Relaxed structures: SrF2

Films of SrF2 were cut with (110), (111) or (311) faces. Each has the bulk's composition, and bare surfaces. The in-plane lattice was held at the bulk's, and all atoms relaxed.

The (110) surface of SrF2 (Fm-3m), 14.3 Å film, relaxed in PBEsol (GPAW):
21
Lattice="4.0761 0 0 0 5.7645 0 0 0 25.2353" pbc="T T F"
F 0 1.523 6.51
F 0 4.241 6.51
Sr 2.038 2.882 6.645
Sr 0 0 8.46
F 2.038 1.44 8.554
F 2.038 4.324 8.554
F 0 1.438 10.566
Sr 2.038 2.882 10.598
F 0 4.326 10.566
Sr 0 0 12.618
F 2.038 1.44 12.618
F 2.038 4.324 12.618
Sr 2.038 2.882 14.637
F 0 1.438 14.67
F 0 4.326 14.67
F 2.038 1.44 16.682
F 2.038 4.324 16.682
Sr 0 0 16.775
Sr 2.038 2.882 18.591
F 0 1.523 18.725
F 0 4.241 18.725

The (311) surface of SrF2 (Fm-3m), 13.9 Å film, relaxed in PBEsol (GPAW):
24
Lattice="4.0761 0 0 -2.0381 6.7595 0 0 0 26.0429" pbc="T T F"
F 0 5.915 6.57
Sr 0 3.746 7.176
F 0 1.417 7.452
F 2.038 3.229 8.175
Sr 2.038 0.566 8.503
F 0 4.887 9.236
F 2.038 6.726 9.932
Sr 2.038 4.323 10.518
F 2.038 1.859 10.752
F 0 3.69 11.779
Sr 0 1.218 12.067
F 2.038 5.534 12.654
F 2.038 0.611 13.389
Sr 0 4.927 13.976
F 0 2.455 14.264
F 2.038 4.286 15.291
Sr 2.038 1.822 15.525
F 0 6.179 16.111
F 0 1.258 16.806
Sr 2.038 5.579 17.54
F 2.038 2.916 17.868
F 0 4.728 18.591
Sr 0 2.399 18.867
F 0 0.23 19.473
